Crystal record: Ca2SeH2 (P-3m1)

This crystal was derived from Sr2SeH2 (P-3m1) by replacing Sr by Ca.

How was it computed?
VASP relaxed the cell in HSE06, with PBE PAW potentials (H, Ca_sv, Se), a 520 eV cutoff, Gaussian smearing of 0.02 eV, 25% exact exchange screened at 0.2 1/Å, and energies, forces and stresses corrected to twice the k-points along each axis by r2SCAN's change. A copy was also relaxed with r2SCAN (VASP).

Computing times, on virtual CPUs of a shared Intel Xeon server
Method | k-points | One run
HSE06 (VASP) | 6×6×4 | 5.7 min on 8 CPUs
r2SCAN (VASP) | 7×7×4 | 72 s on 1 CPU
r2SCAN+D4 (VASP) | 7×7×4 | 84 s on 1 CPU
PBE0-1/3 (VASP) | 4×4×3 | 3.6 min on 2 CPUs
RPA@r2SCAN (VASP) | n/a | 18 min on 8 CPUs
One run is the wall time to compute the 5-atom cell from scratch, at fixed geometry with those k-points, plus any analysis of its bands, orbitals and charges, which differs between methods. Semilocal runs correct the energies, forces and stresses of HSE06 (VASP) and PBE0-1/3 (VASP) for a coarse k-mesh, and a single run's time leaves them out. The RPA's time for a cell covers about twenty starts of its program, on the primitive cell and several k-meshes, which count as one run.

A mobility here is the drift mobility that phonons alone allow, with no impurities, defects or alloy disorder; a Hall mobility can be 0.6 to 2 times that. It is from the Boltzmann equation at its own method's geometry, with bands fitted to a separate HSE06 run and spin–orbit coupling added. The phonons and couplings are PBEsol's, as the program for them takes no meta-GGA. The phonons are adjusted to match the speeds of sound and zone-centre vibrations of that method, and PBEsol's permittivity is lowered by a rule tuned to measured ones. In tests with r2SCAN the mobility was 0.7 to 1.2 times the highest measured one for the purest crystals (Si, Ge, GaAs and InP). Across 33 crystals this ratio was typically 1.3, as it was with PBEsol, and between 0.8 and 5 in four cases out of five. A change of under about 10% can be numerical.

Where are the atoms?
The crystal is trigonal (P-3m1). Its primitive cell in JSON:
{"lattice_angstrom": [[4.0499, 0.0, 0.0], [-2.025, 3.5074, 0.0], [0.0, 0.0, 6.5929]], "species": ["H", "H", "Se", "Ca", "Ca"], "fractional": [[0.3333, 0.6667, 0.6154], [0.6667, 0.3333, 0.3846], [0.0, 0.0, 0.0], [0.3333, 0.6667, 0.265], [0.6667, 0.3333, 0.735]]}

What is known of its stability?
At 0 K, PBEsol in the program Quantum ESPRESSO finds no imaginary vibration at the zone centre. The RPA's numerical error is about 5 meV per atom in a crystal with a clear gap and 15 in one without, or at times three times that, so it doesn't resolve smaller differences. In RPA@r2SCAN (VASP), at the HSE06 geometry, this crystal's formation energy from the elements is −1.250 eV/atom.

What does the calculation predict?
Property | Method and value
Band gap (eV) | HSE06 gives 2.31, r2SCAN gives 1.79
Formation energy (eV/atom) | HSE06 gives −1.205, r2SCAN gives −1.280
Volume per atom (Å³) | HSE06 gives 18.73, r2SCAN gives 18.71
Electron mobility at 300 K (mean over directions), in cm²/(V s) | r2SCAN gives 63.7

In HSE06 the gap is indirect; the valence edge is mainly Se p and H s; the conduction edge is mainly Ca d. PBE0-1/3 typically makes a semiconductor's gap 1.1 eV too wide. The hybrid PBE0-1/3 in the program VASP disagrees on the band gap, giving 3.50 eV. LDA in the program VASP disagrees on the band gap, giving 0.96 eV.